Orthorhombic CsZnVO4 from first principles

The starting structure is that of KBePO4 (Pna21), with P replaced by V, Be replaced by Zn, and K replaced by Cs.

Method
VASP relaxed the atoms and the lattice in PBE+U, with PBE PAW potentials (O, V_pv, Zn, Cs_sv), a 520 eV cutoff, Gaussian smearing of 0.05 eV, U = 3.25 eV on V d and 3×2×4 k-points along the computed cell's own vectors. r2SCAN was run once at that geometry, with no U, from the same starting spins. The spins are collinear and spin–orbit coupling is left out, so no moment has an orbital part. An atom's moment is the part within a sphere round it, so the atoms' moments needn't add up to the cell's.

Computing times, on virtual CPUs of a shared Intel Xeon server
Method | k-points | Work | Runs | Total CPU time
PBE+U (VASP) | 3×2×4 | 1 cell of 28 atoms, relaxed | 4 | 3.7 h
r2SCAN (VASP) | 3×2×4 | 1 cell of 28 atoms, fixed geometry | 1 | 1.8 h
A total includes any relaxation, mostly from another method's geometry, and further runs for band edges, spin states, other properties or references, whose cells and meshes can differ.

The PBE+U formation energy is against the pure elements, each relaxed by the same method but with no U on V. It includes the fitted corrections of Wang et al. (2021) that the Materials Project uses: −0.687 eV for each O and −1.700 eV for each V. In a test on known compounds, such values lay typically 0.05 eV per atom from measured enthalpies, and over 0.18 in one case of ten. It doesn't show whether the crystal is stable against other compounds.

Structure
The crystal is orthorhombic (Pna21). Its 28-atom cell in fractional coordinates:
a, b, c = 9.444, 9.973, 5.782 Å; α, β, γ = 90°, 90°, 90°
O 0.7616 0.2344 0.6379
O 0.2384 0.7657 0.1379
O 0.7384 0.7343 0.1379
O 0.2616 0.2656 0.6379
O 0.265 0.4532 0.0177
O 0.735 0.5468 0.5177
O 0.235 0.9532 0.5177
O 0.765 0.0468 0.0177
O 0.7403 0.4535 0.0514
O 0.2597 0.5465 0.5514
O 0.7597 0.9535 0.5514
O 0.2403 0.0465 0.0514
O 0.0177 0.4176 0.7437
O 0.9823 0.5824 0.2437
O 0.4823 0.9176 0.2437
O 0.5177 0.0824 0.7437
V 0.7002 0.0801 0.7392
V 0.2998 0.9199 0.2392
V 0.7998 0.5801 0.2392
V 0.2002 0.4199 0.7392
Zn 0.8099 0.4156 0.7402
Zn 0.1901 0.5844 0.2402
Zn 0.6901 0.9156 0.2402
Zn 0.3099 0.0844 0.7402
Cs 0.499 0.2833 0.2549
Cs 0.501 0.7167 0.7549
Cs 0.001 0.7833 0.7549
Cs 0.999 0.2167 0.2549

Spin moments in μB, in the same order of atoms:
PBE+U: 0.00 0.00 0.00 0.00 0.00 0.00 0.00 0.00 0.00 0.00 0.00 0.00 0.00 0.00 0.00 0.00 0.00 0.00 0.00 0.00 0.00 0.00 0.00 0.00 0.00 0.00 0.00 0.00
r2SCAN: 0.00 0.00 0.00 0.00 0.00 0.00 0.00 0.00 0.00 0.00 0.00 0.00 0.00 0.00 0.00 0.00 0.00 0.00 0.00 0.00 0.00 0.00 0.00 0.00 0.00 0.00 0.00 0.00

Results
Property | Method and value
Net spin moment of the 28-atom cell | PBE+U gives 0.00 μB, r2SCAN gives 0.01 μB
Formation energy | PBE+U gives −2.278 eV/atom
Volume | PBE+U gives 19.45 Å³ per atom

In PBE+U the state given has no atom with a moment of 0.1 μB or more, and a gap at the computed k-points. Its spins started with sizes of 3 μB on V. The crystal was first relaxed from a start with parallel spins, and two other patterns of signs were then tried at that geometry. Both ended with much the same moments as the first. An order that wasn't tried may lie lower. The relaxation kept the symmetry of the atoms and their starting spins. Any distortions of under 0.02 Å were then averaged out.